Relaxed structures from a DFT study of Mg on Pb's site in PbTiO3 (P4mm)

They can include metastable forms and reference structures, such as a clean host or a free molecule. Learned potentials proposed many of the starting structures, and made any amorphous part.

A periodic cell (MgO36Pb11Ti12), relaxed in r2SCAN:
60
Lattice="7.6846 -3.8423 4.4826 3.8423 7.6846 -4.4826 -3.8423 7.6846 4.4826" pbc="T T T"
Mg 3.836 7.677 -3.594
O 3.841 5.807 -2.829
Ti 5.785 5.749 -2.353
O 1.893 1.889 -0.583
O 1.91 5.762 -0.597
O 5.77 5.763 -0.597
O 1.92 9.614 -0.601
Pb -0.017 3.8 0.076
Pb 3.856 3.85 0.071
Pb 7.751 3.837 0.069
Pb -0.013 7.689 0.086
Pb 3.85 7.7 0.12
Pb 7.69 7.694 0.081
Pb 3.843 11.528 0.091
Pb -0.015 11.574 0.085
O 1.869 -0.005 1.643
O -0.004 1.869 1.641
O 9.651 3.844 1.649
O 5.776 -0.005 1.666
O 3.835 1.902 1.657
O 7.695 1.933 1.659
O 1.904 3.837 1.663
O 5.752 3.839 1.651
O 7.693 5.746 1.663
O -0.01 5.768 1.68
O 3.837 5.757 1.653
O 1.924 7.69 1.668
O 5.768 7.693 1.672
O -0.006 9.599 1.685
O 3.847 9.616 1.678
O 1.903 11.535 1.677
Ti 1.936 1.939 2.105
Ti 5.766 1.918 2.101
Ti 9.589 1.9 2.13
Ti 1.905 5.767 2.109
Ti 5.763 5.76 2.104
Ti 9.589 5.785 2.126
Ti 1.911 9.606 2.131
Ti 5.789 9.63 2.141
O 5.805 -1.943 3.889
O 1.93 1.927 3.862
O 5.765 1.923 3.857
O -1.949 5.793 3.897
O 1.931 5.769 3.866
O 5.764 5.755 3.86
O 1.922 9.602 3.887
O 5.819 9.65 3.891
Pb 3.851 3.846 4.55
Pb -0.045 7.672 4.555
Pb 3.832 7.668 4.557
O 3.847 1.914 6.124
O 1.918 3.849 6.127
O 5.759 3.844 6.139
O 3.849 5.77 6.128
O 5.768 0.003 6.164
O 0.002 5.771 6.167
O 5.769 7.686 6.17
Ti 5.753 1.942 6.628
Ti 5.757 5.746 6.631
Ti 1.948 5.756 6.621

A periodic cell (MgO36Pb11Ti12, charge +2), relaxed in r2SCAN:
60
Lattice="7.6846 -3.8423 4.4826 3.8423 7.6846 -4.4826 -3.8423 7.6846 4.4826" pbc="T T T"
O 3.812 5.909 -2.919
Ti 5.706 5.72 -2.372
O 2.07 1.997 -0.619
O 1.925 5.732 -0.564
O 5.655 5.76 -0.612
O 1.921 9.64 -0.588
Pb 3.871 3.851 0.028
Pb 7.576 3.808 0.073
Pb -0.017 7.728 0.087
Pb 3.824 7.738 0.081
Pb 7.614 7.739 0.087
Pb -0.037 11.594 0.056
Pb 3.812 11.605 0.078
Mg 10.927 3.7 0.257
O 0.64 0.92 1.502
O 0.002 5.786 1.626
O 0.007 9.624 1.629
O 1.88 0.095 1.677
O 7.707 1.949 1.675
O 5.77 3.86 1.719
O 9.558 3.905 1.721
O 3.783 5.731 1.7
O 7.596 5.837 1.736
O 1.917 7.713 1.689
O 5.706 7.723 1.71
O 3.838 9.68 1.712
O 1.853 11.563 1.68
O 5.804 -0.012 1.772
O 3.909 1.926 1.753
O 1.776 3.812 1.752
Ti 1.886 5.806 2.128
Ti 9.371 5.77 2.149
Ti 1.917 9.616 2.117
Ti 5.778 9.679 2.087
Ti 5.819 1.918 2.181
Ti 9.614 1.929 2.16
Ti 2.111 2.043 2.2
Ti 5.653 5.784 2.16
O 5.937 9.919 3.842
O 5.847 1.891 3.94
O -1.888 5.76 3.861
O 1.874 5.85 3.887
O 5.691 5.786 3.917
O 1.889 9.636 3.888
O 6.064 -2.234 3.957
O 1.962 1.902 3.961
Pb 7.696 0.08 4.467
Pb 0.042 7.671 4.519
Pb 3.898 3.9 4.586
Pb 3.827 7.661 4.605
O 5.94 -0.113 6.137
O 3.872 1.855 6.116
O 1.93 3.894 6.073
O 3.851 5.789 6.144
O 5.759 3.845 6.177
O 5.786 7.738 6.152
O -0.051 5.855 6.253
Ti 5.784 1.933 6.592
Ti 5.805 5.779 6.618
Ti 1.986 5.729 6.691

A periodic cell (MgO69Pb22Ti23), relaxed in r2SCAN:
115
Lattice="-11.5269 3.8423 0 0 -11.5269 4.4826 -3.8423 7.6846 8.9651" pbc="T T T"
Mg -11.526 3.842 0.896
O -3.833 -1.904 1.682
O -9.615 0.011 1.685
O -5.768 0.008 1.678
O -1.867 0.002 1.66
O -7.688 1.938 1.68
O -3.83 1.912 1.683
O -11.525 1.974 1.664
O -9.655 3.843 1.657
Ti -9.611 -1.92 2.136
Ti -5.765 -1.907 2.127
Ti -1.931 -1.932 2.132
Ti -9.588 1.912 2.132
Ti -5.759 1.925 2.13
Ti -1.928 1.937 2.131
O -9.633 -5.793 3.912
O -5.754 -5.764 3.894
O -1.914 -5.766 3.892
O -9.604 -1.919 3.893
O -5.766 -1.915 3.886
O -1.924 -1.923 3.887
O -9.597 1.922 3.887
O -5.761 1.925 3.887
O -1.918 1.928 3.887
O -9.597 5.766 3.885
Pb -7.732 -7.683 4.567
Pb -3.845 -7.684 4.577
Pb -11.525 -3.891 4.566
Pb -7.682 -3.839 4.577
Pb -3.84 -3.841 4.581
Pb -11.52 -0.006 4.585
Pb -7.681 0.007 4.587
Pb -3.844 0.009 4.589
Pb -11.519 3.852 4.616
Pb -7.668 3.858 4.601
Pb -3.838 3.854 4.593
O -5.753 -7.689 6.15
O -11.523 -5.815 6.142
O -1.901 -7.694 6.158
O -7.688 -5.777 6.157
O -3.834 -5.768 6.154
O -9.612 -3.849 6.16
O -5.763 -3.848 6.153
O -1.916 -3.843 6.158
O -11.52 -1.918 6.156
O -7.686 -1.925 6.156
O -3.842 -1.921 6.159
O -9.602 0.001 6.167
O -5.763 0.001 6.163
O -11.521 1.926 6.162
O -7.681 1.927 6.169
O -3.841 1.922 6.17
O -13.444 3.846 6.164
O -9.603 3.847 6.17
O -5.757 3.85 6.184
O -11.524 5.766 6.172
O -7.677 5.77 6.189
O -13.448 7.692 6.185
Ti -5.757 -5.773 6.604
Ti -1.908 -5.764 6.606
Ti -9.588 -5.748 6.613
Ti -9.608 -1.921 6.617
Ti -5.764 -1.923 6.612
Ti -1.918 -1.921 6.61
Ti -9.6 1.923 6.622
Ti -5.76 1.927 6.629
Ti -13.448 5.771 6.627
Ti -9.598 5.77 6.63
Ti -5.74 5.784 6.646
O -5.763 -5.772 8.36
O -13.437 -1.923 8.363
O -9.606 -1.924 8.374
O -5.766 -1.924 8.367
O -13.443 1.921 8.365
O -9.599 1.927 8.38
O -5.766 1.923 8.384
O -13.443 5.764 8.383
O -9.604 5.769 8.386
O -5.721 5.803 8.398
O -13.477 9.639 8.395
Pb -11.53 -3.826 9.086
Pb -7.678 -3.84 9.077
Pb -3.838 -3.838 9.057
Pb -11.526 0.003 9.078
Pb -7.674 -0.011 9.085
Pb -3.84 -0.001 9.075
Pb -11.538 3.833 9.084
Pb -7.687 3.839 9.072
Pb -3.838 3.891 9.059
Pb -11.519 7.684 9.068
Pb -7.631 7.688 9.056
O -3.84 -5.763 10.63
O -5.761 -3.843 10.629
O -3.841 -1.918 10.63
O -13.443 0.002 10.632
O -7.676 1.928 10.648
O -3.839 1.924 10.647
O -9.6 3.85 10.647
O -5.748 3.852 10.649
O -11.529 5.771 10.646
O -9.607 -3.839 10.656
O -11.529 -1.914 10.668
O -7.678 -1.925 10.667
O -9.597 0.003 10.653
O -5.757 -0.005 10.666
O -11.529 1.921 10.668
O -13.449 3.84 10.666
Ti -13.462 -1.899 11.126
Ti -9.601 -1.917 11.111
Ti -5.742 -1.939 11.125
Ti -13.464 1.905 11.125
Ti -9.602 1.926 11.102
Ti -5.752 1.918 11.101
O -5.728 -1.955 12.876
O -9.603 -1.919 12.867

A periodic cell (MgO36Pb11Ti12), relaxed in HSE06:
60
Lattice="7.6846 -3.8423 4.4826 3.8423 7.6846 -4.4826 -3.8423 7.6846 4.4826" pbc="T T T"
Mg 3.835 7.678 -3.554
O 3.838 5.805 -2.824
Ti 5.784 5.748 -2.353
O 1.894 1.887 -0.621
O 1.911 5.761 -0.634
O 5.77 5.763 -0.634
O 1.92 9.617 -0.639
Pb -0.011 3.795 0.111
Pb 3.856 3.85 0.113
Pb 7.753 3.838 0.108
Pb -0.009 7.693 0.124
Pb 7.686 7.703 0.121
Pb 3.851 11.522 0.133
Pb -0.011 11.575 0.125
Pb 3.848 7.709 0.16
O 1.87 -0.005 1.648
O -0.004 1.873 1.644
O 5.753 3.838 1.645
O 3.84 5.761 1.649
O 5.774 -0.003 1.663
O 3.835 1.903 1.653
O 7.692 1.933 1.654
O 1.907 3.838 1.658
O 9.647 3.841 1.65
O 7.693 5.748 1.658
O -0.007 5.77 1.677
O 1.926 7.689 1.667
O 5.768 7.688 1.671
O -0.007 9.598 1.685
O 3.845 9.616 1.681
O 1.905 11.535 1.675
Ti 1.937 1.941 2.105
Ti 5.766 1.918 2.105
Ti 9.585 1.899 2.131
Ti 1.907 5.766 2.114
Ti 5.765 5.755 2.111
Ti 9.588 5.783 2.127
Ti 1.91 9.605 2.132
Ti 5.789 9.629 2.138
O 1.931 1.928 3.823
O 5.767 1.922 3.822
O 1.929 5.768 3.831
O 5.764 5.755 3.827
O 1.921 9.601 3.85
O 5.818 9.646 3.849
O 5.803 -1.941 3.85
O -1.948 5.793 3.858
Pb 3.847 3.845 4.585
Pb -0.05 7.675 4.596
Pb 3.825 7.664 4.603
O 3.848 1.915 6.124
O 1.921 3.849 6.127
O 5.761 3.842 6.133
O 3.849 5.768 6.125
O 5.771 -0.001 6.158
O -0.001 5.771 6.164
O 5.77 7.686 6.164
Ti 5.755 1.942 6.629
Ti 5.756 5.745 6.635
Ti 1.948 5.757 6.621

A periodic cell (MgO36Pb11Ti12, charge +2), relaxed in HSE06:
60
Lattice="7.6846 -3.8423 4.4826 3.8423 7.6846 -4.4826 -3.8423 7.6846 4.4826" pbc="T T T"
O 3.806 5.905 -2.922
Ti 5.703 5.712 -2.373
O 2.064 1.99 -0.654
O 5.643 5.751 -0.65
O 1.932 5.736 -0.605
O 1.896 9.632 -0.607
Pb 0.006 3.927 0.022
Pb 7.576 3.812 0.102
Pb 3.88 3.861 0.063
Pb -0.015 7.73 0.127
Pb 3.827 7.746 0.115
Pb 7.598 7.748 0.126
Pb -0.041 11.597 0.097
Pb 3.816 11.59 0.111
Mg 10.943 3.7 0.275
O 0.678 0.93 1.492
O 0.002 5.781 1.626
O 0.008 9.622 1.638
O 1.875 0.111 1.674
O 3.919 1.923 1.748
O 7.704 1.955 1.669
O 1.795 3.8 1.741
O 5.765 3.859 1.71
O 9.554 3.917 1.707
O 3.782 5.737 1.692
O 7.576 5.833 1.741
O 1.919 7.713 1.691
O 5.703 7.729 1.715
O 3.839 9.686 1.719
O 1.85 11.563 1.681
O 5.809 -0.018 1.77
Ti 1.888 5.804 2.129
Ti 1.915 9.616 2.127
Ti 5.779 9.686 2.102
Ti 5.823 1.911 2.188
Ti 9.609 1.932 2.156
Ti 2.135 2.037 2.201
Ti 5.644 5.787 2.175
Ti 9.333 5.767 2.166
O -1.888 5.778 3.827
O 5.945 9.923 3.819
O 6.068 -2.228 3.911
O 1.976 1.92 3.931
O 5.848 1.886 3.91
O 1.867 5.842 3.851
O 5.683 5.79 3.892
O 1.892 9.64 3.86
Pb 3.902 3.897 4.606
Pb 0.067 7.658 4.551
Pb 3.823 7.658 4.643
O 5.92 -0.135 6.133
O 3.872 1.86 6.118
O 1.934 3.892 6.068
O 3.85 5.784 6.136
O 5.761 3.841 6.167
O -0.056 5.844 6.234
O 5.78 7.742 6.15
Ti 5.785 1.937 6.601
Ti 5.808 5.78 6.624
Ti 1.995 5.721 6.686

A periodic cell (MgO36Pb11Ti12, charge +2), relaxed in DD-RSH-CAM:
60
Lattice="7.6846 -3.8423 4.4826 3.8423 7.6846 -4.4826 -3.8423 7.6846 4.4826" pbc="T T T"
O 3.803 5.905 -2.922
Ti 5.705 5.712 -2.379
O 2.063 1.989 -0.671
O 5.642 5.747 -0.671
O 1.925 5.736 -0.616
O 1.88 9.63 -0.602
Pb -0.001 3.932 0.046
Pb 7.565 3.803 0.124
Pb 3.884 3.859 0.073
Pb -0.016 7.726 0.136
Pb 3.829 7.75 0.139
Pb 7.591 7.766 0.149
Pb -0.047 11.599 0.104
Pb 3.825 11.597 0.127
Mg 10.929 3.705 0.301
O 0.708 0.917 1.482
O 0.002 5.766 1.631
O 0.005 9.625 1.635
O 1.883 0.107 1.678
O 7.704 1.953 1.673
O 1.817 3.807 1.733
O 5.754 3.861 1.713
O 9.554 3.928 1.713
O 3.787 5.752 1.688
O 1.909 7.712 1.687
O 5.713 7.733 1.715
O 3.84 9.694 1.715
O 1.843 11.566 1.675
O 5.815 -0.018 1.762
O 3.928 1.91 1.752
O 7.566 5.825 1.753
Ti 1.894 5.803 2.125
Ti 1.912 9.616 2.119
Ti 5.781 9.691 2.107
Ti 5.823 1.914 2.185
Ti 9.604 1.934 2.159
Ti 2.141 2.038 2.192
Ti 5.645 5.788 2.18
Ti 9.324 5.775 2.18
O -1.893 5.778 3.814
O 1.869 5.842 3.834
O 1.891 9.647 3.836
O 5.953 9.941 3.811
O 6.067 -2.237 3.893
O 1.991 1.91 3.912
O 5.854 1.873 3.898
O 5.671 5.789 3.886
Pb 3.904 3.893 4.614
Pb 0.076 7.645 4.56
Pb 3.824 7.652 4.649
O 5.903 -0.134 6.14
O 3.869 1.873 6.122
O 1.937 3.888 6.07
O 3.851 5.781 6.135
O 5.776 7.744 6.15
O 5.766 3.84 6.166
O -0.055 5.834 6.221
Ti 5.781 1.943 6.599
Ti 5.81 5.78 6.623
Ti 2 5.717 6.686

A periodic cell (MgO36Pb11Ti12), relaxed in DD-RSH-CAM:
60
Lattice="7.6846 -3.8423 4.4826 3.8423 7.6846 -4.4826 -3.8423 7.6846 4.4826" pbc="T T T"
Mg 3.835 7.679 -3.522
O 3.837 5.807 -2.821
Ti 5.783 5.748 -2.357
O 5.77 5.763 -0.65
O 1.92 9.617 -0.655
O 1.897 1.89 -0.637
O 1.91 5.76 -0.65
Pb -0.011 3.793 0.126
Pb 7.756 3.838 0.124
Pb 3.858 3.852 0.129
Pb -0.011 7.693 0.141
Pb 7.685 7.706 0.138
Pb 3.853 11.52 0.15
Pb -0.011 11.578 0.14
Pb 3.847 7.709 0.176
O -0.004 1.871 1.647
O 5.754 3.838 1.644
O 3.841 5.763 1.648
O 1.868 -0.005 1.651
O 5.774 -0.003 1.663
O 3.835 1.904 1.652
O 7.692 1.933 1.655
O 1.908 3.838 1.658
O 9.65 3.841 1.653
O 7.694 5.749 1.658
O -0.006 5.771 1.676
O 1.927 7.689 1.667
O 5.768 7.687 1.671
O -0.006 9.599 1.684
O 3.844 9.616 1.68
O 1.906 11.535 1.675
Ti 1.937 1.941 2.101
Ti 5.765 1.919 2.102
Ti 9.584 1.899 2.128
Ti 1.908 5.766 2.111
Ti 5.766 5.754 2.108
Ti 9.588 5.783 2.123
Ti 1.909 9.605 2.129
Ti 5.788 9.628 2.134
O 5.799 -1.937 3.834
O 1.931 1.928 3.807
O 5.766 1.922 3.806
O -1.944 5.789 3.842
O 1.929 5.767 3.815
O 5.763 5.754 3.811
O 1.92 9.601 3.834
O 5.813 9.642 3.834
Pb 3.848 3.846 4.602
Pb -0.053 7.675 4.611
Pb 3.823 7.661 4.62
O 3.849 1.917 6.128
O 1.922 3.849 6.131
O 5.761 3.842 6.136
O 3.848 5.767 6.129
O 5.771 -0.002 6.158
O -0.004 5.771 6.163
O 5.77 7.687 6.164
Ti 5.757 1.94 6.625
Ti 5.756 5.746 6.631
Ti 1.945 5.758 6.617
